Relaxed structures: Ti4V2CN

In Ti4V2CN, every Ti atom was replaced by Nb, Hf or W. Each began in the structure of Ti4V2CN, and the atoms and the lattice relaxed within its symmetry.

Ti4V2CN (P-3m1), relaxed in HSE06:
{"group": "P-3m1", "cell": {"a": 2.912, "c": 13.965}, "sites": [["C", "1a", 0, 0, 0], ["N", "1b", 0, 0, 0.5], ["Ti", "2d", "1/3", "2/3", 0.5864], ["Ti", "2d", "1/3", "2/3", 0.9127], ["V", "2d", "1/3", "2/3", 0.2529]]}

Nb4V2CN (P-3m1), spin-polarized, unstable to distortion according to a learned potential, relaxed in PBEsol:
{"group": "P-3m1", "cell": {"a": 3.035, "c": 13.839}, "sites": [["C", "1a", 0, 0, 0], ["N", "1b", 0, 0, 0.5], ["Nb", "2d", "1/3", "2/3", 0.5913], ["Nb", "2d", "1/3", "2/3", 0.9069], ["V", "2d", "1/3", "2/3", 0.2509]]}

Nb4V2CN (P-3m1), spin-polarized, unstable to distortion according to a learned potential, relaxed in HSE06:
{"group": "P-3m1", "cell": {"a": 3.074, "c": 13.935}, "sites": [["C", "1a", 0, 0, 0], ["N", "1b", 0, 0, 0.5], ["Nb", "2d", "1/3", "2/3", 0.5889], ["Nb", "2d", "1/3", "2/3", 0.9097], ["V", "2d", "1/3", "2/3", 0.2518]]}

Hf4V2CN (P-3m1), spin-polarized, unstable to distortion according to a learned potential, relaxed in PBEsol:
{"group": "P-3m1", "cell": {"a": 3.123, "c": 14.428}, "sites": [["C", "1a", 0, 0, 0], ["Hf", "2d", "1/3", "2/3", 0.5922], ["Hf", "2d", "1/3", "2/3", 0.9079], ["N", "1b", 0, 0, 0.5], ["V", "2d", "1/3", "2/3", 0.2521]]}

Hf4V2CN (P-3m1), spin-polarized, unstable to distortion according to a learned potential, relaxed in HSE06:
{"group": "P-3m1", "cell": {"a": 3.19, "c": 14.618}, "sites": [["C", "1a", 0, 0, 0], ["Hf", "2d", "1/3", "2/3", 0.5912], ["Hf", "2d", "1/3", "2/3", 0.9097], ["N", "1b", 0, 0, 0.5], ["V", "2d", "1/3", "2/3", 0.2555]]}

W4V2CN (P-3m1), unstable to distortion according to a learned potential, relaxed in PBEsol:
{"group": "P-3m1", "cell": {"a": 2.955, "c": 13.554}, "sites": [["C", "1a", 0, 0, 0], ["N", "1b", 0, 0, 0.5], ["V", "2d", "1/3", "2/3", 0.2509], ["W", "2d", "1/3", "2/3", 0.5918], ["W", "2d", "1/3", "2/3", 0.9092]]}

W4V2CN (P-3m1), unstable to distortion according to a learned potential, relaxed in HSE06:
{"group": "P-3m1", "cell": {"a": 2.973, "c": 13.365}, "sites": [["C", "1a", 0, 0, 0], ["N", "1b", 0, 0, 0.5], ["V", "2d", "1/3", "2/3", 0.2517], ["W", "2d", "1/3", "2/3", 0.5948], ["W", "2d", "1/3", "2/3", 0.9082]]}

W4V2CN (P-3m1), held on the lattice of Ti4V2CN, relaxed in r2SCAN:
{"group": "P-3m1", "cell": {"a": 2.931, "c": 13.975}, "sites": [["C", "1a", 0, 0, 0], ["N", "1b", 0, 0, 0.5], ["V", "2d", "1/3", "2/3", 0.2487], ["W", "2d", "1/3", "2/3", 0.5942], ["W", "2d", "1/3", "2/3", 0.9093]]}

W4V2CN (P-3m1), held on the lattice of Ti4V2CN, relaxed in PBEsol:
{"group": "P-3m1", "cell": {"a": 2.907, "c": 13.851}, "sites": [["C", "1a", 0, 0, 0], ["N", "1b", 0, 0, 0.5], ["V", "2d", "1/3", "2/3", 0.2496], ["W", "2d", "1/3", "2/3", 0.593], ["W", "2d", "1/3", "2/3", 0.9091]]}

W4V2CN (P-3m1), held on the lattice of Ti4V2CN, relaxed in HSE06:
{"group": "P-3m1", "cell": {"a": 2.912, "c": 13.965}, "sites": [["C", "1a", 0, 0, 0], ["N", "1b", 0, 0, 0.5], ["V", "2d", "1/3", "2/3", 0.2483], ["W", "2d", "1/3", "2/3", 0.5935], ["W", "2d", "1/3", "2/3", 0.9096]]}
